Relaxed structures: In4GaP2As3

In In4GaP2As3, one P atom in 6 (next to 1 Ga and 3 In) was replaced by N, Ge or Sn. All runs used one cell of 30 atoms, in which the atoms and the lattice relaxed.

In4GaP2As3 (P1), relaxed in r2SCAN+rVV10:
30
Lattice="-1.6038 4.169 5.6834 1.6018 8.3332 -5.6805 -9.2871 2.0839 -5.7014" pbc="T T T"
In -6.003 10.418 -9.403
As -6.481 8.333 -7.92
P -2.352 8.333 -6.985
In -4.71 8.334 -5.988
As 1.529 8.334 -5.642
In -0.966 8.335 -4.828
As -5.088 6.25 -4.456
As -5.088 10.417 -4.455
In -7.606 6.252 -3.721
In -7.606 10.419 -3.72
P -1.384 6.251 -3.404
P -1.385 10.418 -3.403
Ga -3.579 2.083 -2.522
Ga -3.58 6.251 -2.521
Ga -3.58 10.418 -2.52
As -8.083 4.168 -2.239
As -8.084 8.335 -2.238
In 0.292 6.252 -1.476
In 0.291 10.42 -1.475
P -3.954 4.167 -1.303
P -3.955 8.334 -1.302
In -6.312 4.168 -0.306
In -6.313 8.335 -0.305
As -0.074 4.168 0.039
As -0.074 8.335 0.04
In -2.569 4.169 0.853
In -2.569 8.336 0.854
As -6.691 6.251 1.226
P -2.987 6.253 2.279
In -1.311 6.254 4.206

N substituting for P (next to 1 Ga and 3 In) in In4GaP2As3 (P1), 1 in 6, relaxed in r2SCAN:
30
Lattice="-1.5826 4.1412 5.6319 1.5814 8.28 -5.6305 -9.2307 2.0705 -5.6688" pbc="T T T"
In -5.976 10.329 -9.352
As -6.597 8.272 -7.899
P -2.366 8.24 -6.871
In -4.771 8.276 -5.994
As 1.421 8.24 -5.542
In -1.066 8.051 -4.628
As -5.063 10.367 -4.454
As -4.935 6.206 -4.421
In -7.482 6.237 -3.732
In -7.588 10.342 -3.741
N -1.423 6.222 -3.353
P -1.381 10.298 -3.381
Ga -3.261 6.229 -2.592
Ga -3.516 2.048 -2.453
Ga -3.566 10.349 -2.497
As -8.013 4.155 -2.266
As -8.029 8.27 -2.215
In 0.03 6.24 -1.653
In 0.294 10.352 -1.458
In 0.256 2.043 -1.427
P -3.836 4.176 -1.332
P -3.834 8.285 -1.272
In -6.216 4.172 -0.358
In -6.215 8.248 -0.332
As -0.039 4.194 -0.009
As -0.167 8.272 0.027
In -2.508 4.131 0.85
In -2.613 8.532 1.013
As -6.614 6.194 1.237
P -2.944 6.264 2.247

N substituting for P (next to 1 Ga and 3 In) in In4GaP2As3 (P1), 1 in 6, relaxed in PBEsol:
30
Lattice="-1.5817 4.1177 5.6257 1.5793 8.2323 -5.624 -9.2034 2.0594 -5.6569" pbc="T T T"
In -5.952 10.27 -9.347
As -6.582 8.225 -7.884
P -2.359 8.191 -6.855
In -4.757 8.229 -5.99
As 1.413 8.193 -5.532
In -1.069 8.003 -4.617
As -4.917 6.17 -4.41
As -5.045 10.309 -4.443
In -7.456 6.203 -3.736
In -7.563 10.283 -3.742
P -1.377 10.239 -3.377
N -1.419 6.187 -3.35
Ga -3.248 6.196 -2.578
Ga -3.554 10.29 -2.484
Ga -3.502 2.032 -2.435
As -7.993 4.133 -2.258
As -8.008 8.222 -2.203
In 0.024 6.209 -1.662
In 0.289 10.293 -1.462
In 0.253 2.031 -1.433
P -3.823 4.153 -1.326
P -3.817 8.234 -1.264
In -6.194 4.149 -0.361
In -6.191 8.198 -0.332
As -0.039 4.175 -0.01
As -0.174 8.223 0.032
In -2.503 4.108 0.851
In -2.614 8.488 1.018
As -6.593 6.157 1.245
P -2.939 6.229 2.243

Ge substituting for P (next to 1 Ga and 3 In) in In4GaP2As3 (P1), 1 in 6, relaxed in r2SCAN:
30
Lattice="-1.6235 4.1734 5.7269 1.6166 8.3673 -5.7438 -9.3559 2.1029 -5.7446" pbc="T T T"
In -6.046 10.465 -9.499
As -6.478 8.376 -7.972
P -2.344 8.389 -7.07
In -4.694 8.359 -6.038
As 1.561 8.389 -5.719
In -0.954 8.377 -4.893
As -5.177 6.286 -4.485
As -5.126 10.444 -4.493
In -7.658 10.465 -3.764
In -7.697 6.269 -3.747
Ge -1.396 6.285 -3.437
P -1.389 10.47 -3.449
Ga -3.613 2.104 -2.56
Ga -3.596 10.455 -2.55
Ga -3.638 6.256 -2.542
As -8.158 8.379 -2.263
As -8.156 4.176 -2.241
In 0.34 6.251 -1.521
In 0.28 10.447 -1.498
P -4.024 4.168 -1.3
P -4.013 8.367 -1.318
In -6.38 4.168 -0.297
In -6.374 8.386 -0.319
As -0.086 4.185 0.047
As -0.055 8.341 0.028
In -2.577 8.348 0.826
In -2.602 4.183 0.85
As -6.756 6.284 1.221
P -3.021 6.267 2.285
In -1.334 6.283 4.218

Ge substituting for P (next to 1 Ga and 3 In) in In4GaP2As3 (P1), 1 in 6, relaxed in PBEsol:
30
Lattice="-1.6186 4.1547 5.706 1.6094 8.3288 -5.7228 -9.3193 2.0951 -5.7225" pbc="T T T"
In -6.022 10.418 -9.466
As -6.451 8.339 -7.94
P -2.332 8.351 -7.044
In -4.669 8.319 -6.016
As 1.551 8.351 -5.698
In -0.953 8.343 -4.877
As -5.157 6.258 -4.465
As -5.105 10.394 -4.474
In -7.628 10.42 -3.754
In -7.669 6.241 -3.735
Ge -1.392 6.256 -3.427
P -1.384 10.422 -3.438
Ga -3.599 2.097 -2.544
Ga -3.626 6.229 -2.523
Ga -3.58 10.406 -2.533
As -8.13 8.343 -2.255
As -8.127 4.158 -2.229
In 0.341 6.223 -1.519
In 0.274 10.398 -1.495
P -4.01 4.15 -1.292
P -4 8.327 -1.312
In -6.355 4.149 -0.293
In -6.35 8.352 -0.32
As -0.091 4.168 0.046
As -0.059 8.299 0.026
In -2.571 8.308 0.821
In -2.598 4.165 0.85
As -6.73 6.259 1.217
P -3.011 6.241 2.275
In -1.333 6.257 4.199

Sn substituting for P (next to 1 Ga and 3 In) in In4GaP2As3 (P1), 1 in 6, relaxed in r2SCAN:
30
Lattice="-1.6219 4.2007 5.7356 1.6279 8.4403 -5.7625 -9.4039 2.1146 -5.7682" pbc="T T T"
In -6.071 10.558 -9.524
As -6.436 8.451 -7.992
In -8.93 8.397 -7.203
P -2.347 8.479 -7.117
In -4.679 8.428 -6.033
In -0.911 8.559 -4.985
As -5.253 6.335 -4.522
As -5.146 10.52 -4.504
In -7.683 10.544 -3.767
In -7.768 6.298 -3.743
P -1.386 10.583 -3.466
Sn -1.373 6.346 -3.449
Ga -3.655 2.125 -2.593
Ga -3.604 10.546 -2.574
Ga -3.785 6.276 -2.544
As -8.187 8.442 -2.295
As -8.196 4.193 -2.245
In 0.291 10.536 -1.511
P -4.08 4.182 -1.3
P -4.05 8.428 -1.343
In -6.432 4.179 -0.281
In -6.419 8.453 -0.326
As -0.017 0.039 0.002
As -0.025 8.42 0.027
As -0.094 4.198 0.06
In -2.564 8.289 0.745
In -2.626 4.221 0.84
As -6.789 6.332 1.192
P -3.036 6.294 2.292
In -1.314 6.342 4.212

Sn substituting for P (next to 1 Ga and 3 In) in In4GaP2As3 (P1), 1 in 6, relaxed in PBEsol:
30
Lattice="-1.615 4.1825 5.7113 1.6201 8.4041 -5.7386 -9.3662 2.1064 -5.745" pbc="T T T"
In -6.046 10.513 -9.488
As -6.406 8.416 -7.958
In -8.893 8.362 -7.178
P -2.333 8.442 -7.089
In -4.652 8.391 -6.007
In -0.91 8.527 -4.964
As -5.231 6.308 -4.503
As -5.125 10.472 -4.483
In -7.654 10.5 -3.758
In -7.739 6.27 -3.733
P -1.38 10.538 -3.455
Sn -1.369 6.32 -3.437
Ga -3.641 2.118 -2.577
Ga -3.587 10.497 -2.555
Ga -3.772 6.249 -2.526
As -8.156 8.406 -2.289
As -8.163 4.175 -2.234
In 0.285 10.49 -1.509
P -4.063 4.165 -1.292
P -4.033 8.39 -1.338
In -6.405 4.158 -0.278
In -6.391 8.419 -0.33
As -0.019 0.039 0.003
As -0.03 8.382 0.024
As -0.101 4.183 0.058
In -2.559 8.252 0.743
In -2.622 4.206 0.838
As -6.76 6.308 1.184
P -3.025 6.269 2.282
In -1.311 6.316 4.19

Sn substituting for P (next to 1 Ga and 3 In) in In4GaP2As3 (P1), 1 in 6, relaxed in r2SCAN+rVV10:
30
Lattice="-1.615 4.1811 5.712 1.6216 8.4026 -5.7398 -9.3667 2.1051 -5.7454" pbc="T T T"
In -6.045 10.51 -9.489
As -6.407 8.414 -7.958
In -8.893 8.358 -7.177
P -2.334 8.441 -7.092
In -4.655 8.389 -6.007
In -0.904 8.521 -4.967
As -5.232 6.307 -4.503
As -5.124 10.471 -4.484
In -7.651 10.497 -3.756
In -7.738 6.268 -3.729
P -1.381 10.535 -3.454
Sn -1.369 6.318 -3.436
Ga -3.642 2.117 -2.581
Ga -3.588 10.496 -2.56
Ga -3.772 6.247 -2.531
As -8.156 8.405 -2.287
As -8.165 4.173 -2.235
In 0.288 10.487 -1.508
P -4.065 4.163 -1.296
P -4.034 8.389 -1.34
In -6.409 4.158 -0.279
In -6.393 8.416 -0.327
As -0.014 0.039 0.002
As -0.026 8.381 0.026
As -0.097 4.18 0.061
In -2.554 8.251 0.74
In -2.618 4.203 0.835
As -6.76 6.305 1.186
P -3.026 6.267 2.282
In -1.309 6.315 4.192
